Trigonal K4ScTaCl12 from first principles

This crystal was modelled from K4AlTaCl12 (R-3m; itself made from K2TiCl6 by substitution) by replacing Al by In, then replacing In by Sc.

Structure relaxed by PBEsol in the program GPAW. Also run on that structure: the hybrid HSE06 (VASP) and r2SCAN (VASP). Relaxed separately: the machine-learned potential PET-MAD-S 1.6.

Computing times, on virtual CPUs of a shared server
Method | k-points | One run
PBEsol (GPAW) | 4×4×4 | 6.4 min on 8 CPUs
r2SCAN (VASP) | 4×4×4 | not given
HSE06 (VASP) | 2×2×2 | not given
PET-MAD-S 1.6 | n/a | under 1 s on 1 CPU
One run is the wall time to compute the 18-atom cell from scratch, at fixed geometry with those k-points, plus any analysis of its bands, orbitals and charges, which differs between methods.

A machine-learned potential finds that this structure, once disturbed, distorts and gains at least 18 meV per atom.

{"space_group": "R-3m (No. 166, hexagonal axes)", "abc_angstrom": [7.008, 7.008, 35.089], "angles": [90, 90, 120], "sites": [["Sc", "3a", 0, 0, 0], ["Cl", "18h", 0.0161, 0.5081, 0.128], ["Cl", "18h", 0.3281, 0.1641, 0.0415], ["K", "6c", 0, 0, 0.3606], ["K", "6c", 0, 0, 0.1088], ["Ta", "3b", 0, 0, 0.5]]}

Sc has 6 Cl at 2.47 Å; Ta has 6 Cl at 2.36 Å.

Band gap (eV): PBEsol gives 1.59, HSE06 gives 2.77, r2SCAN gives 1.93
Formation energy (eV/atom): PBEsol gives −1.881, PET-MAD-S 1.6 gives −2.113
Volume per atom (Å³): PBEsol gives 27.63, PET-MAD-S 1.6 gives 28.65

In PBEsol the gap is direct; the valence edge is mainly Cl p; the conduction edge is mainly Ta d.

At 0 K, PET-MAD-S 1.6 finds it unstable, with imaginary vibration at the zone centre (down to 58i cm⁻¹).